Relaxed structures from a DFT study of Ti on Ge's site in GeO2 (P42/mnm)

They can include metastable forms and reference structures, such as a clean host or a free molecule. Learned potentials proposed many of the starting structures, and made any amorphous part.

A periodic cell (Ge31O64Ti, charge -1, net moment 1 μB), relaxed in HSE06:
96
Lattice="0 8.8233 -5.7402 8.8233 0 -5.7402 -8.8233 0 -5.7402" pbc="T T T"
O 0.886 7.936 -15.676
O -1.366 7.457 -14.344
Ge 0.001 8.822 -14.338
O 0.85 3.555 -12.918
O -0.856 5.262 -12.913
Ge -2.206 6.616 -12.915
Ge 2.208 6.615 -12.913
O -3.56 7.965 -12.913
O 0.857 7.966 -12.897
O 5.268 7.973 -12.918
O -1.351 3.052 -11.482
Ge -0.004 4.401 -11.481
O -3.061 5.76 -11.481
O 1.355 5.755 -11.481
O -5.771 7.472 -11.482
O -1.355 7.467 -11.481
O 3.068 7.468 -11.481
Ge -4.421 8.818 -11.481
Ge 0.001 8.822 -11.481
Ge 2.219 2.217 -10.053
Ge 6.606 6.605 -10.053
O 0.857 7.966 -10.065
Ge -2.19 2.19 -10.029
O -3.554 3.554 -10.048
O 0.85 3.554 -10.044
O 5.265 3.557 -10.044
O -5.268 5.268 -10.048
O -0.856 5.262 -10.049
O 3.56 5.265 -10.044
Ge -6.632 6.633 -10.029
Ge -2.206 6.616 -10.047
Ge 2.209 6.615 -10.049
O -3.561 7.965 -10.049
O 5.268 7.973 -10.044
O -0.885 0.886 -9.936
O -3.087 1.366 -8.593
O 1.367 1.365 -8.604
O 5.736 1.365 -8.629
O -5.758 3.064 -8.612
O -1.367 3.088 -8.593
O 3.065 3.064 -8.61
O 7.457 3.088 -8.629
Ge -4.411 4.411 -8.613
Ge 0.001 4.411 -8.611
Ge 4.412 4.411 -8.61
O -7.455 5.734 -8.593
O 1.368 5.734 -8.63
O -3.064 5.757 -8.613
O 5.76 5.757 -8.609
O -5.735 7.456 -8.593
O -1.365 7.457 -8.618
O 3.089 7.457 -8.63
Ge -4.411 8.822 -8.611
O 0.886 7.936 -7.286
O -5.266 0.849 -7.178
O -0.855 0.856 -7.157
O 3.562 0.856 -7.173
Ge -6.605 2.217 -7.169
Ge -2.207 2.207 -7.173
Ge 2.208 2.206 -7.176
Ge 6.634 2.189 -7.194
O -3.558 3.557 -7.178
O 0.857 3.559 -7.173
O 5.269 3.553 -7.174
O -5.264 5.264 -7.178
O -0.848 5.267 -7.178
O 3.556 5.268 -7.174
Ge -2.217 6.605 -7.169
Ge 2.191 6.632 -7.194
Ge 4.423 0.004 -5.741
O -7.419 1.402 -5.741
O -3.066 1.354 -5.74
O 1.357 1.355 -5.741
O 5.772 1.35 -5.741
O -5.736 3.087 -5.741
O -1.355 3.067 -5.741
O 3.062 3.062 -5.741
Ge -4.411 4.411 -5.741
Ge 0.005 4.421 -5.741
Ge 4.412 4.411 -5.742
O -3.086 5.735 -5.741
O 1.352 5.77 -5.741
O -1.403 7.42 -5.741
O -5.267 0.849 -4.304
O -0.855 0.856 -4.326
O 3.562 0.857 -4.309
Ge -2.207 2.207 -4.308
Ge 2.207 2.206 -4.306
O 0.858 3.56 -4.309
O -0.849 5.268 -4.304
Ge 0.001 -0.001 -2.884
Ge 4.413 -0.001 -2.871
O 1.367 1.365 -2.877
Ge 0.001 4.411 -2.871
O -0.885 0.885 -1.546
Ti 0.001 -0.001 -0.001

A periodic cell (Ge31O64Ti, charge +1, net moment 1 μB), relaxed in HSE06:
96
Lattice="0 8.8233 -5.7402 8.8233 0 -5.7402 -8.8233 0 -5.7402" pbc="T T T"
O 0.889 7.934 -15.729
O -1.328 7.476 -14.364
O 0.856 3.552 -12.919
O -0.851 5.266 -12.919
Ge -2.202 6.616 -12.911
Ge 2.204 6.62 -12.917
O -3.554 7.97 -12.914
O 0.843 7.981 -12.912
O 5.272 7.969 -12.919
O 1.368 1.361 -11.468
O -1.348 3.048 -11.485
Ge 0.003 4.413 -11.483
Ge 4.405 4.418 -11.48
O -3.059 5.759 -11.481
O 1.353 5.763 -11.488
O -5.778 7.477 -11.466
O -1.351 7.471 -11.481
O 3.061 7.47 -11.488
O 7.462 7.456 -11.468
Ge 4.411 8.821 -11.483
Ge 2.211 6.613 -10.05
O 0.861 7.963 -10.062
O -0.858 0.859 -9.994
Ge -2.225 2.225 -10.036
Ge 2.222 2.228 -10.046
O -3.555 3.555 -10.049
O 0.854 3.553 -10.047
O 5.257 3.567 -10.043
O -5.237 5.237 -10.045
O -0.852 5.262 -10.048
O 3.553 5.271 -10.046
Ge -6.528 6.529 -10.044
Ge -2.201 6.615 -10.047
Ge 6.595 6.601 -10.045
O -3.558 7.968 -10.045
O 5.271 7.969 -10.047
Ge 0.017 8.807 -8.653
O 1.348 1.329 -8.623
O -3.067 1.358 -8.604
O 5.748 1.367 -8.616
O -5.755 3.057 -8.614
O -1.358 3.068 -8.604
O 3.054 3.061 -8.605
O 7.457 3.076 -8.616
Ge -4.396 4.396 -8.599
Ge 0.003 4.414 -8.611
Ge 4.399 4.425 -8.617
O -7.47 5.767 -8.624
O -3.057 5.755 -8.614
O 1.356 5.758 -8.615
O 5.763 5.769 -8.605
O -5.766 7.47 -8.624
O -1.349 7.47 -8.611
O 3.065 7.468 -8.615
Ge 4.41 8.821 -8.611
Ge -0.049 0.05 -8.54
O -5.27 0.849 -7.172
O 3.558 0.852 -7.178
Ge -6.599 2.214 -7.181
Ge -2.222 2.223 -7.169
Ge 2.207 2.202 -7.17
Ge 6.577 2.247 -7.189
O -3.56 3.56 -7.168
O 0.853 3.554 -7.175
O 5.256 3.568 -7.184
O -5.268 5.268 -7.186
O -0.848 5.271 -7.172
O 3.554 5.271 -7.17
Ge -2.214 6.599 -7.182
Ge 2.201 6.623 -7.184
O 0.858 7.966 -7.21
O -0.874 0.875 -7.138
Ti 8.73 0.093 -5.822
Ge 4.42 4.404 -5.75
Ge -4.405 0.007 -5.738
Ge -0.002 0.002 -5.729
O 5.776 1.349 -5.745
O -3.068 1.361 -5.737
O 1.352 1.352 -5.741
O -5.755 3.073 -5.743
O -1.361 3.069 -5.737
O 3.064 3.06 -5.742
Ge -0.007 4.405 -5.738
O -3.073 5.756 -5.743
O 1.348 5.778 -5.726
O -5.271 0.858 -4.306
O -0.855 0.856 -4.312
O 3.562 0.853 -4.308
Ge -2.213 2.213 -4.307
Ge 2.208 2.202 -4.308
O 0.855 3.559 -4.305
O -0.858 5.271 -4.306
Ge -4.404 0.009 -2.874
O 1.354 1.349 -2.871
Ge -0.009 4.405 -2.874
O -0.887 0.887 -1.518

A periodic cell (Ge31O64Ti, charge +2), relaxed in HSE06:
96
Lattice="0 8.8233 -5.7402 8.8233 0 -5.7402 -8.8233 0 -5.7402" pbc="T T T"
O 1.042 8.319 -15.877
O -1.305 7.466 -14.383
O 0.873 3.504 -12.928
O -0.827 5.255 -12.929
Ge -2.181 6.631 -12.921
Ge 2.189 6.634 -12.937
O -3.545 7.99 -12.927
O 0.843 8 -12.937
O 5.285 7.953 -12.915
O -1.338 3.045 -11.492
Ge 0.014 4.396 -11.486
Ge 4.415 4.438 -11.48
O -3.039 5.769 -11.498
O 1.346 5.753 -11.503
O -5.725 7.469 -11.493
O -1.331 7.47 -11.493
O 3.059 7.457 -11.499
Ge 4.408 8.815 -11.486
O 1.374 0.672 -10.909
O 0.843 3.476 -10.056
O 5.214 3.549 -10.055
O -3.543 3.575 -10.069
O -0.839 5.247 -10.053
O 3.523 5.238 -10.066
O -5.218 5.252 -10.058
Ge -6.471 6.551 -10.069
Ge -2.181 6.621 -10.066
Ge 2.2 6.607 -10.063
O 0.87 7.965 -10.077
O -0.951 0.864 -9.968
Ge -2.252 2.241 -10.032
Ge 6.569 6.575 -10.03
O -3.537 7.961 -10.045
O 5.267 7.96 -10.048
Ge 2.241 2.176 -9.927
O -5.712 3.097 -8.695
O -7.491 5.832 -8.668
Ge 0.031 8.794 -8.663
O -3.109 1.381 -8.595
O 5.772 1.368 -8.609
O -1.378 3.076 -8.593
O 3.063 3.072 -8.571
O 7.448 3.102 -8.632
Ge -4.367 4.423 -8.614
Ge 0.003 4.399 -8.611
Ge 4.386 4.431 -8.616
O -3.058 5.744 -8.628
O 1.348 5.752 -8.627
O 5.757 5.766 -8.6
O -5.737 7.461 -8.623
O -1.356 7.462 -8.618
O 3.056 7.467 -8.626
Ge 4.404 8.816 -8.616
Ge -0.066 0.102 -8.542
O 1.326 1.391 -8.517
Ge -6.493 2.3 -7.322
O -5.315 0.848 -7.165
O 3.571 0.851 -7.17
Ge -2.234 2.222 -7.163
Ge 6.572 2.281 -7.199
O -3.609 3.537 -7.158
O 0.858 3.586 -7.156
O 5.255 3.579 -7.187
O -5.305 5.22 -7.185
O -0.859 5.276 -7.177
O 3.546 5.277 -7.178
Ge -2.233 6.566 -7.204
Ge 2.175 6.648 -7.192
O 0.817 7.98 -7.214
O -0.896 0.877 -7.133
Ge 2.216 2.224 -7.134
Ti 8.491 0.039 -5.836
O 5.805 1.331 -5.758
Ge 4.432 4.432 -5.768
Ge -4.389 0.004 -5.73
Ge -0.001 0.003 -5.739
O -3.074 1.36 -5.733
O 1.348 1.357 -5.737
O -5.9 2.909 -5.732
O -1.374 3.077 -5.737
O 3.074 3.073 -5.738
Ge -0.011 4.425 -5.74
O -3.091 5.742 -5.75
O 1.338 5.834 -5.716
O -1.406 7.401 -5.73
O -5.209 0.873 -4.26
O -0.839 0.856 -4.313
O 3.562 0.852 -4.318
Ge -2.207 2.212 -4.309
Ge 2.205 2.2 -4.345
O 0.862 3.576 -4.313
O -0.872 5.274 -4.316
Ge -4.371 0.001 -2.858
O 1.387 1.368 -2.876
Ge -0.008 4.416 -2.891
O -0.852 0.945 -1.556

A periodic cell (Ge31O64Ti, charge +2), relaxed in DD-RSH-CAM:
96
Lattice="0 8.8233 -5.7402 8.8233 0 -5.7402 -8.8233 0 -5.7402" pbc="T T T"
O 1.032 8.329 -15.861
O -1.317 7.47 -14.378
O 0.874 3.514 -12.932
O -0.823 5.253 -12.933
Ge -2.183 6.631 -12.921
Ge 2.188 6.635 -12.938
O -3.554 7.991 -12.926
O 0.835 8.005 -12.938
O 5.28 7.956 -12.917
O -1.343 3.046 -11.494
Ge 0.014 4.396 -11.487
Ge 4.428 4.452 -11.479
O -3.034 5.77 -11.498
O 1.348 5.756 -11.504
O 7.409 7.401 -11.47
O -5.733 7.47 -11.491
O -1.336 7.468 -11.493
O 3.052 7.456 -11.501
Ge 4.406 8.817 -11.487
O 1.36 0.669 -10.885
O 0.841 3.483 -10.054
O -3.542 3.576 -10.068
O 5.212 3.556 -10.056
O -5.206 5.247 -10.062
O -0.834 5.245 -10.052
O 3.529 5.238 -10.067
Ge -6.456 6.535 -10.068
Ge -2.182 6.622 -10.067
Ge 2.199 6.607 -10.064
O 0.865 7.968 -10.075
O -0.956 0.86 -9.972
Ge -2.251 2.237 -10.032
Ge 6.568 6.58 -10.027
O -3.542 7.965 -10.046
O 5.261 7.962 -10.049
Ge 2.24 2.174 -9.922
O -5.71 3.1 -8.698
O -7.477 5.827 -8.668
Ge 0.026 8.796 -8.664
O -3.105 1.382 -8.593
O 5.773 1.372 -8.612
O -1.381 3.072 -8.593
O 3.062 3.068 -8.571
O 7.449 3.093 -8.632
Ge -4.361 4.422 -8.614
Ge 0.002 4.399 -8.612
Ge 4.387 4.429 -8.617
O -3.055 5.746 -8.627
O 1.354 5.754 -8.628
O 5.761 5.769 -8.601
O -5.738 7.453 -8.625
O -1.361 7.457 -8.62
O 3.053 7.463 -8.626
Ge 4.403 8.818 -8.617
Ge -0.074 0.112 -8.539
O 1.327 1.397 -8.514
Ge -6.489 2.306 -7.33
O 3.572 0.846 -7.17
O -5.308 0.851 -7.17
Ge -2.236 2.223 -7.163
Ge 6.574 2.276 -7.198
O -3.609 3.542 -7.156
O 0.851 3.59 -7.155
O 5.257 3.58 -7.19
O -5.293 5.22 -7.184
O -0.858 5.275 -7.176
O 3.557 5.271 -7.179
Ge -2.234 6.569 -7.206
Ge 2.18 6.645 -7.194
O 0.818 7.98 -7.225
O -0.893 0.879 -7.13
Ge 2.213 2.224 -7.135
Ti 8.509 0.017 -5.836
O 5.795 1.346 -5.758
Ge 4.44 4.426 -5.77
Ge -4.39 0.006 -5.731
Ge -0.001 0.001 -5.738
O -3.073 1.363 -5.732
O 1.353 1.362 -5.737
O -5.917 2.891 -5.734
O -1.38 3.074 -5.735
O 3.07 3.069 -5.739
Ge -0.013 4.424 -5.74
O -3.084 5.748 -5.749
O 1.349 5.834 -5.718
O 3.564 0.848 -4.319
O -5.212 0.867 -4.259
O -0.837 0.852 -4.314
Ge -2.209 2.212 -4.309
Ge 2.207 2.201 -4.346
O 0.857 3.58 -4.316
O -0.867 5.275 -4.314
Ge -4.373 0.002 -2.859
O 1.39 1.378 -2.878
Ge -0.008 4.414 -2.892
O -0.856 0.93 -1.545

A periodic cell (Ge31O64Ti), relaxed in DD-RSH-CAM:
96
Lattice="0 8.8233 -5.7402 8.8233 0 -5.7402 -8.8233 0 -5.7402" pbc="T T T"
O 0.865 7.958 -15.743
O -1.359 7.467 -14.353
O 0.849 3.56 -12.917
O -0.851 5.264 -12.916
Ge -2.206 6.619 -12.915
Ge 2.208 6.616 -12.916
O -3.562 7.974 -12.915
O 0.851 7.972 -12.908
O 5.263 7.975 -12.917
O -1.356 3.053 -11.482
Ge 0 4.411 -11.482
O -3.058 5.767 -11.482
O 1.358 5.765 -11.481
O -5.772 7.47 -11.482
O -1.356 7.469 -11.482
O 3.058 7.466 -11.481
Ge 2.218 2.22 -10.051
O 0.851 7.972 -10.055
O -0.867 0.867 -10.003
Ge -2.213 2.213 -10.037
O -3.563 3.563 -10.048
O 0.849 3.559 -10.046
O 5.261 3.562 -10.044
O -5.262 5.263 -10.048
O -0.851 5.264 -10.048
O 3.561 5.263 -10.044
Ge -6.611 6.612 -10.037
Ge -2.206 6.619 -10.049
Ge 2.208 6.616 -10.046
Ge 6.604 6.606 -10.049
O -3.562 7.973 -10.048
O 5.264 7.975 -10.046
Ge -0.001 0.001 -8.592
O -3.068 1.362 -8.606
O 1.358 1.359 -8.613
O 5.754 1.361 -8.617
O -5.767 3.058 -8.613
O -1.362 3.069 -8.606
O 3.056 3.058 -8.611
O 7.462 3.07 -8.617
Ge -4.412 4.413 -8.611
Ge -0.001 4.413 -8.612
Ge 4.411 4.413 -8.613
O -7.462 5.757 -8.606
O -3.058 5.766 -8.613
O 1.361 5.756 -8.617
O 5.766 5.767 -8.61
O -5.757 7.463 -8.606
O -1.359 7.467 -8.611
O 3.068 7.464 -8.617
O -5.264 0.851 -7.177
O -0.852 0.853 -7.168
O 3.56 0.852 -7.176
Ge -6.606 2.219 -7.173
Ge -2.209 2.21 -7.177
Ge 2.205 2.206 -7.174
Ge 6.611 2.213 -7.187
O -3.563 3.563 -7.179
O 0.85 3.561 -7.176
O 5.261 3.563 -7.176
O -5.262 5.263 -7.179
O -0.85 5.266 -7.177
O 3.562 5.263 -7.177
Ge -2.219 6.606 -7.175
Ge 2.211 6.612 -7.187
O 0.865 7.958 -7.22
Ge -4.414 0.001 -5.741
Ge 0 0.001 -5.741
Ge 4.412 0.001 -5.742
O -7.444 1.381 -5.742
O -3.059 1.359 -5.741
O 1.354 1.356 -5.742
O 5.771 1.356 -5.742
O -5.75 3.075 -5.742
O -1.359 3.06 -5.741
O 3.057 3.059 -5.741
Ge -4.412 4.413 -5.741
Ge -0.001 4.414 -5.742
Ge 4.411 4.413 -5.742
O -3.073 5.751 -5.742
O 1.355 5.772 -5.742
O -1.382 7.444 -5.742
O -5.265 0.851 -4.306
O -0.852 0.853 -4.316
O 3.561 0.852 -4.308
Ge -2.209 2.21 -4.305
Ge 2.204 2.206 -4.309
O 0.85 3.562 -4.307
O -0.85 5.266 -4.306
Ge -4.412 0.001 -2.872
Ge 0 0.001 -2.891
Ge 4.411 0.001 -2.872
O 1.358 1.359 -2.871
Ge 0 4.413 -2.872
O -0.867 0.867 -1.48
Ti 0 0.001 -0.001

A periodic cell (Ge31O64Ti, charge -1, net moment 1 μB), relaxed in DD-RSH-CAM:
96
Lattice="0 8.8233 -5.7402 8.8233 0 -5.7402 -8.8233 0 -5.7402" pbc="T T T"
O 0.885 7.938 -15.666
O -1.369 7.454 -14.341
O 0.849 3.559 -12.918
O -0.853 5.257 -12.912
Ge -2.207 6.615 -12.918
Ge 2.21 6.614 -12.912
O -3.565 7.968 -12.912
O 0.853 7.97 -12.896
O 5.264 7.974 -12.918
O -1.345 3.042 -11.481
Ge -0.004 4.401 -11.481
O -3.057 5.764 -11.481
O 1.359 5.758 -11.481
O -5.78 7.477 -11.481
O -1.361 7.462 -11.481
O 3.065 7.464 -11.481
Ge -4.421 8.818 -11.481
Ge 2.21 6.614 -10.051
O 0.853 7.97 -10.067
Ge -2.187 2.187 -10.029
Ge 2.221 2.219 -10.046
O -3.557 3.556 -10.049
O 0.849 3.559 -10.045
O 5.262 3.561 -10.043
O -5.265 5.265 -10.049
O -0.853 5.257 -10.05
O 3.563 5.261 -10.044
Ge -6.635 6.635 -10.029
Ge -2.207 6.614 -10.045
Ge 6.604 6.602 -10.046
O -3.565 7.968 -10.05
O 5.264 7.974 -10.045
O -0.884 0.884 -9.926
Ge 0.001 -0.001 -8.596
O -3.083 1.368 -8.592
O 1.37 1.368 -8.6
O 5.741 1.369 -8.63
O -5.758 3.064 -8.614
O -1.369 3.083 -8.593
O 3.065 3.064 -8.608
O 7.454 3.082 -8.63
Ge -4.411 4.411 -8.615
Ge 0.001 4.411 -8.611
Ge 4.412 4.411 -8.608
O -7.453 5.739 -8.593
O 1.371 5.739 -8.63
O -3.064 5.758 -8.613
O 5.759 5.758 -8.608
O -5.739 7.453 -8.593
O -1.369 7.454 -8.622
O 3.084 7.453 -8.63
Ge 0.001 8.822 -8.627
Ge 4.412 8.822 -8.611
O 0.885 7.938 -7.296
O -5.262 0.848 -7.178
O -0.851 0.851 -7.156
O 3.567 0.854 -7.172
Ge -6.602 2.22 -7.176
Ge -2.208 2.208 -7.172
Ge 2.208 2.207 -7.177
Ge 6.637 2.187 -7.192
O -3.561 3.561 -7.179
O 0.855 3.565 -7.172
O 5.266 3.557 -7.173
O -5.261 5.261 -7.179
O -0.847 5.263 -7.178
O 3.559 5.265 -7.173
Ge -2.219 6.602 -7.176
Ge 2.188 6.635 -7.193
Ge 0.001 -0.001 -5.741
Ge 4.422 0.004 -5.741
O 5.781 1.345 -5.741
O -7.409 1.412 -5.741
O -3.064 1.357 -5.741
O 1.362 1.36 -5.741
O -5.739 3.083 -5.741
O -1.357 3.064 -5.741
O 3.059 3.058 -5.741
Ge -4.411 4.411 -5.741
Ge 0.005 4.421 -5.741
Ge 4.412 4.411 -5.741
O -3.083 5.738 -5.741
O 1.347 5.779 -5.741
O -1.413 7.41 -5.741
O -5.262 0.848 -4.305
O -0.851 0.851 -4.326
O 3.566 0.853 -4.31
Ge -2.208 2.208 -4.311
Ge 2.209 2.207 -4.305
O 0.854 3.565 -4.309
O -0.848 5.262 -4.305
Ge -4.411 -0.001 -2.871
O 1.37 1.369 -2.882
Ge 0 4.411 -2.871
O -0.884 0.884 -1.556
Ti 0.001 -0.001 -0.001

A periodic cell (Ge31O64Ti, charge +1, net moment 1 μB), relaxed in DD-RSH-CAM:
96
Lattice="0 8.8233 -5.7402 8.8233 0 -5.7402 -8.8233 0 -5.7402" pbc="T T T"
O 0.886 7.938 -15.725
O -1.332 7.475 -14.362
O 0.851 3.553 -12.918
O -0.847 5.264 -12.919
Ge -2.202 6.618 -12.911
Ge 2.204 6.62 -12.917
O -3.557 7.974 -12.915
O 0.838 7.986 -12.911
O 5.271 7.973 -12.918
O 1.367 1.362 -11.468
O -1.352 3.041 -11.486
Ge 0.004 4.412 -11.483
Ge 4.404 4.42 -11.478
O -3.055 5.76 -11.481
O 1.356 5.766 -11.487
O -5.776 7.466 -11.467
O -1.354 7.467 -11.48
O 3.058 7.468 -11.487
O 7.461 7.456 -11.468
Ge 4.412 8.82 -11.483
Ge 2.212 6.611 -10.051
O 0.86 7.964 -10.066
O -0.859 0.859 -9.988
Ge -2.226 2.227 -10.033
Ge 2.219 2.227 -10.047
O -3.556 3.556 -10.049
O 0.85 3.556 -10.045
O 5.252 3.572 -10.042
O -5.23 5.23 -10.045
O -0.849 5.259 -10.049
O 3.555 5.268 -10.046
Ge -6.511 6.511 -10.044
Ge -2.202 6.614 -10.048
Ge 6.596 6.604 -10.046
O -3.563 7.971 -10.046
O 5.267 7.974 -10.045
Ge 0.02 8.804 -8.659
O 1.349 1.333 -8.622
O -3.065 1.363 -8.602
O 5.748 1.372 -8.618
O -5.757 3.054 -8.615
O -1.362 3.066 -8.602
O 3.049 3.055 -8.605
O 7.452 3.076 -8.618
Ge -4.392 4.392 -8.596
Ge 0.002 4.414 -8.61
Ge 4.397 4.426 -8.618
O -7.459 5.764 -8.622
O -3.054 5.757 -8.614
O 1.357 5.763 -8.615
O 5.769 5.775 -8.605
O -5.764 7.459 -8.622
O -1.351 7.465 -8.613
O 3.06 7.467 -8.615
Ge 4.41 8.822 -8.61
Ge -0.062 0.063 -8.527
O -5.269 0.846 -7.171
O 3.56 0.847 -7.179
Ge -6.601 2.214 -7.18
Ge -2.225 2.226 -7.166
Ge 2.206 2.202 -7.17
Ge 6.572 2.252 -7.193
O -3.562 3.562 -7.167
O 0.849 3.557 -7.175
O 5.253 3.57 -7.184
O -5.26 5.261 -7.185
O -0.845 5.269 -7.171
O 3.559 5.265 -7.172
Ge -2.214 6.601 -7.181
Ge 2.2 6.623 -7.183
O 0.851 7.973 -7.213
O -0.876 0.877 -7.133
Ti 8.713 0.11 -5.839
Ge 4.423 4.401 -5.753
Ge -4.406 0.005 -5.739
Ge 0 0.001 -5.732
O -3.067 1.367 -5.734
O 1.357 1.354 -5.74
O 5.783 1.352 -5.745
O -5.76 3.067 -5.744
O -1.366 3.067 -5.734
O 3.064 3.056 -5.741
Ge -0.005 4.406 -5.738
O -3.066 5.761 -5.744
O 1.358 5.777 -5.727
O -5.272 0.848 -4.305
O -0.849 0.849 -4.314
O 3.565 0.85 -4.309
Ge -2.214 2.214 -4.306
Ge 2.209 2.203 -4.308
O 0.853 3.563 -4.306
O -0.848 5.272 -4.306
Ge -4.405 0.004 -2.873
O 1.359 1.352 -2.873
Ge -0.004 4.406 -2.873
O -0.888 0.889 -1.528
